Computed properties of TlGa3Ge4Te4 (Cm)

The starting structure is that of GaGeTe (R-3m), with 1/4 of the Ga replaced by Tl in one ordered arrangement.

PBE+D3(BJ): plane-wave DFT, gave the structure
PET-OMat-S+D3(BJ): machine-learned potential, relaxed for itself
r2SCAN+D3(BJ): meta-GGA DFT, at the PBE+D3(BJ) geometry

Computing times, on virtual CPUs of a shared Intel Xeon (Granite Rapids) server
Method | k-points | One run
PBE+D3(BJ) | 6×4×6 | 2.2 min on 4 CPUs
r2SCAN+D3(BJ) | 6×4×6 | 5 min on 8 CPUs
PET-OMat-S+D3(BJ) | n/a | under 1 s on 1 CPU
One run is the wall time to compute the 12-atom cell from scratch, at fixed geometry with those k-points, plus any analysis of its bands, orbitals and charges, which differs between methods.

Spin-orbit coupling is left out of the properties listed below, though the crystal holds Te and Tl.

Property | Method and value
Band gap (eV) | PBE+D3(BJ) gives 0.00, r2SCAN+D3(BJ) gives 0.14
Formation energy (eV/atom) | PBE+D3(BJ) gives −0.139, PET-OMat-S+D3(BJ) gives −0.149
Volume per atom (Å³) | PBE+D3(BJ) gives 28.58, PET-OMat-S+D3(BJ) gives 28.61
Bulk modulus (GPa) | PET-OMat-S+D3(BJ) gives 32

It has no band gap in PBE+D3(BJ).

At 0 K, PET-OMat-S+D3(BJ) finds no imaginary vibration in a supercell of 24 atoms.

The crystal is monoclinic (Cm). Its primitive cell in POSCAR format:
TlGa3Ge4Te4
1.0
0 4.1186 0
-0.6743 0 7.0957
11.7375 -2.0593 -0.0093
Ga Ge Te Tl
3 4 4 1
Direct
0.3762 0.1337 0.7523
0.127 0.3676 0.254
0.8756 0.6208 0.7511
0.481 0.1687 0.9621
0.0206 0.335 0.0411
0.9805 0.6501 0.9609
0.5069 0.837 0.0137
0.1878 0.0738 0.3756
0.3201 0.4445 0.6402
0.6802 0.5453 0.3604
0.8247 0.9433 0.6495
0.6195 0.8801 0.239

Tl has 1 Ge at 2.63 and 3 Te at 2.88 to 2.89 Å; Ga has 1 Ge at 2.45 to 2.49 and 3 Te at 2.65 to 2.69 Å.